Relaxed structures: GeSi2O6

In GeSi2O6, one Ge atom in 4 was replaced by Ga, Sb or Bi. All runs used one cell of 36 atoms, in which the atoms and the lattice relaxed.

Sb substituting for Ge in GeSi2O6 (C2), 1 in 4, spin-polarized, relaxed in PBEsol:
36
Lattice="0.1254 4.9265 5.6426 0.1254 -4.9265 5.6426 8.7311 0 0.1999" pbc="T T T"
O 3.675 0.581 1.107
O 1.33 1.169 2.169
O 5.688 -1.114 2.305
Sb 4.418 0.203 2.93
Ge 8.784 2.162 3.03
O 3.149 -1.114 3.555
O 7.507 1.169 3.691
O 0.669 3.134 4.132
O 0.599 -1.475 4.151
Si 2.057 3.74 4.719
Si 2.062 -1.104 4.771
O 5.161 0.581 4.753
Si 6.469 -3.558 4.856
Si 6.621 1.225 5.07
O 1.986 0.351 5.48
O 6.341 -2.1 5.56
O 6.484 2.75 5.588
O 2.478 -2.177 5.914
O 2.621 2.826 5.943
O 6.976 -4.575 6.023
O 7.269 0.307 6.248
Si 2.341 -3.701 6.433
Si 2.493 1.369 6.646
Si 6.9 3.822 6.732
Si 6.905 -1.186 6.784
O 3.929 0.928 7.28
O 8.293 -1.793 7.37
O 8.363 3.452 7.352
O 1.427 1.388 7.875
O 5.782 -1.146 7.969
Ge 4.544 -0.068 8.573
Ge 8.909 2.444 8.673
O 3.306 -1.146 9.177
O 7.661 1.388 9.27
O 5.158 0.928 9.865
O 1.818 0.307 10.897

Bi substituting for Ge in GeSi2O6 (C2), 1 in 4, spin-polarized, relaxed in PBEsol:
36
Lattice="0.0233 4.888 5.5588 0.0233 -4.888 5.5588 8.9425 0 0.0356" pbc="T T T"
O 3.786 0.956 1.248
O 6.014 -1.457 2.037
O 1.238 1.082 2.135
Bi 4.483 -0.258 2.797
Ge 0.012 2.152 2.779
O 7.728 1.082 3.459
O 2.952 -1.457 3.557
O 0.703 3.172 4.014
O 0.422 -1.521 4.135
O 5.18 0.956 4.347
Si 6.604 -3.533 4.643
Si 2.089 3.754 4.63
Si 1.88 -1.117 4.736
Si 6.72 1.299 4.729
O 6.776 2.871 5.112
O 1.798 -4.508 5.159
O 6.421 -2.026 5.236
O 1.913 0.428 5.245
O 7.076 -4.46 5.909
O 2.568 2.862 5.917
O 2.213 -2.017 6.042
O 7.191 0.38 5.994
Si 2.269 -3.589 6.424
Si 7.109 3.772 6.418
Si 6.9 -1.134 6.524
Si 2.385 1.355 6.511
O 8.567 3.367 7.019
O 8.286 -1.716 7.139
O 3.822 0.871 7.099
O 5.725 -1.163 7.654
O 1.289 1.285 7.718
Ge 0.035 2.333 8.338
Ge 4.506 -0.129 8.356
O 7.724 1.285 8.994
O 3.287 -1.163 9.058
O 5.19 0.871 9.613
